Relaxed structures: Mn3Si

A uniaxial stress strained Mn3Si along [001]. Positive strain is tensile. The atoms and the rest of the lattice relaxed, so that the only stress is the imposed one.

Mn3Si (Fm-3m), -1.2% uniaxial strain along [001], spin-polarized, relaxed in PBEsol (our DFT code) (doubtful):
{"group": "I4/mmm", "cell": {"a": 3.951, "c": 5.497}, "sites": [["Mn", "2a", 0, 0, 0], ["Mn", "4d", 0, 0.5, 0.25], ["Si", "2b", 0, 0, 0.5]]}

Mn3Si (Fm-3m), -1.2% uniaxial strain along [001], spin-polarized, relaxed in AM05 (Quantum ESPRESSO):
{"group": "I4/mmm", "cell": {"a": 3.941, "c": 5.482}, "sites": [["Mn", "2a", 0, 0, 0], ["Mn", "4d", 0, 0.5, 0.25], ["Si", "2b", 0, 0, 0.5]]}

Mn3Si (Fm-3m), -1.2% uniaxial strain along [001], spin-polarized, relaxed in r2SCAN (our DFT code) (doubtful):
{"group": "I4/mmm", "cell": {"a": 3.955, "c": 5.503}, "sites": [["Mn", "2a", 0, 0, 0], ["Mn", "4d", 0, 0.5, 0.25], ["Si", "2b", 0, 0, 0.5]]}

Mn3Si (Fm-3m), -1.2% uniaxial strain along [001], spin-polarized, relaxed in HSE06 (our DFT code) (doubtful):
{"group": "I4/mmm", "cell": {"a": 3.956, "c": 5.505}, "sites": [["Mn", "2a", 0, 0, 0], ["Mn", "4d", 0, 0.5, 0.25], ["Si", "2b", 0, 0, 0.5]]}

Mn3Si (Fm-3m), -2.4% uniaxial strain along [001], spin-polarized, relaxed in PBEsol (our DFT code) (doubtful):
{"group": "I4/mmm", "cell": {"a": 3.969, "c": 5.43}, "sites": [["Mn", "2a", 0, 0, 0], ["Mn", "4d", 0, 0.5, 0.25], ["Si", "2b", 0, 0, 0.5]]}

Mn3Si (Fm-3m), -2.4% uniaxial strain along [001], spin-polarized, relaxed in AM05 (Quantum ESPRESSO):
{"group": "I4/mmm", "cell": {"a": 3.958, "c": 5.416}, "sites": [["Mn", "2a", 0, 0, 0], ["Mn", "4d", 0, 0.5, 0.25], ["Si", "2b", 0, 0, 0.5]]}

Mn3Si (Fm-3m), -2.4% uniaxial strain along [001], spin-polarized, relaxed in r2SCAN (our DFT code) (doubtful):
{"group": "I4/mmm", "cell": {"a": 3.973, "c": 5.436}, "sites": [["Mn", "2a", 0, 0, 0], ["Mn", "4d", 0, 0.5, 0.25], ["Si", "2b", 0, 0, 0.5]]}

Mn3Si (Fm-3m), -2.4% uniaxial strain along [001], spin-polarized, relaxed in HSE06 (our DFT code) (doubtful):
{"group": "I4/mmm", "cell": {"a": 3.996, "c": 5.438}, "sites": [["Mn", "2a", 0, 0, 0], ["Mn", "4d", 0, 0.5, 0.25], ["Si", "2b", 0, 0, 0.5]]}

Mn3Si (Fm-3m), -3.6% uniaxial strain along [001], spin-polarized, relaxed in PBEsol (our DFT code) (doubtful):
{"group": "I4/mmm", "cell": {"a": 3.988, "c": 5.364}, "sites": [["Mn", "2a", 0, 0, 0], ["Mn", "4d", 0, 0.5, 0.25], ["Si", "2b", 0, 0, 0.5]]}

Mn3Si (Fm-3m), -3.6% uniaxial strain along [001], spin-polarized, relaxed in AM05 (Quantum ESPRESSO):
{"group": "I4/mmm", "cell": {"a": 3.976, "c": 5.349}, "sites": [["Mn", "2a", 0, 0, 0], ["Mn", "4d", 0, 0.5, 0.25], ["Si", "2b", 0, 0, 0.5]]}

Mn3Si (Fm-3m), -3.6% uniaxial strain along [001], spin-polarized, relaxed in HSE06 (our DFT code) (doubtful):
{"group": "I4/mmm", "cell": {"a": 4.013, "c": 5.371}, "sites": [["Mn", "2a", 0, 0, 0], ["Mn", "4d", 0, 0.5, 0.25], ["Si", "2b", 0, 0, 0.5]]}

Mn3Si (Fm-3m), -3.6% uniaxial strain along [001], other dimensions held, spin-polarized, relaxed in PBEsol (our DFT code):
{"group": "I4/mmm", "cell": {"a": 3.934, "c": 5.364}, "sites": [["Mn", "2a", 0, 0, 0], ["Mn", "4d", 0, 0.5, 0.25], ["Si", "2b", 0, 0, 0.5]]}

Mn3Si (Fm-3m), -3.6% uniaxial strain along [001], other dimensions held, spin-polarized, relaxed in rVV10 (VASP) (doubtful):
{"group": "I4/mmm", "cell": {"a": 4.0, "c": 5.453}, "sites": [["Mn", "2a", 0, 0, 0], ["Mn", "4d", 0, 0.5, 0.25], ["Si", "2b", 0, 0, 0.5]]}

Mn3Si (Fm-3m), -3.6% uniaxial strain along [001], other dimensions held, spin-polarized, relaxed in AM05 (Quantum ESPRESSO):
{"group": "I4/mmm", "cell": {"a": 3.924, "c": 5.349}, "sites": [["Mn", "2a", 0, 0, 0], ["Mn", "4d", 0, 0.5, 0.25], ["Si", "2b", 0, 0, 0.5]]}

Mn3Si (Fm-3m), -3.6% uniaxial strain along [001], other dimensions held, spin-polarized, relaxed in r2SCAN (our DFT code) (doubtful):
{"group": "I4/mmm", "cell": {"a": 3.939, "c": 5.369}, "sites": [["Mn", "2a", 0, 0, 0], ["Mn", "4d", 0, 0.5, 0.25], ["Si", "2b", 0, 0, 0.5]]}

Mn3Si (Fm-3m), -3.6% uniaxial strain along [001], other dimensions held, spin-polarized, relaxed in HSE06 (our DFT code) (doubtful):
{"group": "I4/mmm", "cell": {"a": 3.94, "c": 5.371}, "sites": [["Mn", "2a", 0, 0, 0], ["Mn", "4d", 0, 0.5, 0.25], ["Si", "2b", 0, 0, 0.5]]}
